Relaxed structures: CdHgZnTe3

In CdHgZnTe3 at 1 GPa, every Zn atom was replaced by Be or Mg. Each began in the structure of CdHgZnTe3, and the atoms and the lattice relaxed at 1 GPa within its symmetry.

CdHgZnTe3 (I4mm), at 1 GPa, relaxed in PBEsol (GPAW):
{"group": "I4mm", "cell": {"a": 4.144, "c": 17.596}, "sites": [["Cd", "2a", 0, 0, 0.4983], ["Hg", "2a", 0, 0, 0.8342], ["Te", "2a", 0, 0, 0.0081], ["Te", "2a", 0, 0, 0.3284], ["Te", "2a", 0, 0, 0.6646], ["Zn", "2a", 0, 0, 0.1664]]}

CdHgZnTe3 (I4mm), at 1 GPa, relaxed in BEEF-vdW (VASP):
{"group": "I4mm", "cell": {"a": 4.282, "c": 18.24}, "sites": [["Cd", "2a", 0, 0, 0.4986], ["Hg", "2a", 0, 0, 0.8337], ["Te", "2a", 0, 0, 0.0094], ["Te", "2a", 0, 0, 0.3289], ["Te", "2a", 0, 0, 0.6641], ["Zn", "2a", 0, 0, 0.1654]]}

CdHgZnTe3 (I4mm), at 1 GPa, relaxed in vdW-DF-C09 (SIESTA):
{"group": "I4mm", "cell": {"a": 4.18, "c": 17.733}, "sites": [["Cd", "2a", 0, 0, 0.4987], ["Hg", "2a", 0, 0, 0.8345], ["Te", "2a", 0, 0, 0.0067], ["Te", "2a", 0, 0, 0.3287], ["Te", "2a", 0, 0, 0.6654], ["Zn", "2a", 0, 0, 0.1659]]}

CdHgBeTe3 (I4mm), at 1 GPa, relaxed in PBEsol (GPAW):
{"group": "I4mm", "cell": {"a": 4.095, "c": 17.261}, "sites": [["Be", "2a", 0, 0, 0.1659], ["Cd", "2a", 0, 0, 0.4958], ["Hg", "2a", 0, 0, 0.8358], ["Te", "2a", 0, 0, 0.0168], ["Te", "2a", 0, 0, 0.3215], ["Te", "2a", 0, 0, 0.6643]]}

CdHgBeTe3 (I4mm), at 1 GPa, relaxed in BEEF-vdW (VASP):
{"group": "I4mm", "cell": {"a": 4.226, "c": 17.67}, "sites": [["Be", "2a", 0, 0, 0.1651], ["Cd", "2a", 0, 0, 0.4962], ["Hg", "2a", 0, 0, 0.8354], ["Te", "2a", 0, 0, 0.0199], ["Te", "2a", 0, 0, 0.3192], ["Te", "2a", 0, 0, 0.6642]]}

CdHgBeTe3 (I4mm), at 1 GPa, relaxed in r2SCAN (VASP):
{"group": "I4mm", "cell": {"a": 4.157, "c": 17.578}, "sites": [["Be", "2a", 0, 0, 0.1635], ["Cd", "2a", 0, 0, 0.4969], ["Hg", "2a", 0, 0, 0.8339], ["Te", "2a", 0, 0, 0.0179], ["Te", "2a", 0, 0, 0.3233], ["Te", "2a", 0, 0, 0.6646]]}

CdHgMgTe3 (I4mm), at 1 GPa, relaxed in PBEsol (GPAW):
{"group": "I4mm", "cell": {"a": 4.171, "c": 18.094}, "sites": [["Cd", "2a", 0, 0, 0.4996], ["Hg", "2a", 0, 0, 0.8328], ["Mg", "2a", 0, 0, 0.1669], ["Te", "2a", 0, 0, 0.0052], ["Te", "2a", 0, 0, 0.3318], ["Te", "2a", 0, 0, 0.6637]]}

CdHgMgTe3 (I4mm), at 1 GPa, relaxed in BEEF-vdW (VASP):
{"group": "I4mm", "cell": {"a": 4.289, "c": 18.68}, "sites": [["Cd", "2a", 0, 0, 0.5], ["Hg", "2a", 0, 0, 0.833], ["Mg", "2a", 0, 0, 0.1663], ["Te", "2a", 0, 0, 0.0076], ["Te", "2a", 0, 0, 0.3298], ["Te", "2a", 0, 0, 0.6634]]}

CdHgMgTe3 (I4mm), at 1 GPa, relaxed in r2SCAN (VASP):
{"group": "I4mm", "cell": {"a": 4.221, "c": 18.397}, "sites": [["Cd", "2a", 0, 0, 0.5], ["Hg", "2a", 0, 0, 0.8327], ["Mg", "2a", 0, 0, 0.1662], ["Te", "2a", 0, 0, 0.0062], ["Te", "2a", 0, 0, 0.331], ["Te", "2a", 0, 0, 0.6639]]}

CdHgMgTe3 (I4mm), at 1 GPa, relaxed in vdW-DF-C09 (SIESTA):
{"group": "I4mm", "cell": {"a": 4.212, "c": 18.107}, "sites": [["Cd", "2a", 0, 0, 0.4999], ["Hg", "2a", 0, 0, 0.8336], ["Mg", "2a", 0, 0, 0.1666], ["Te", "2a", 0, 0, 0.0037], ["Te", "2a", 0, 0, 0.3311], ["Te", "2a", 0, 0, 0.6651]]}
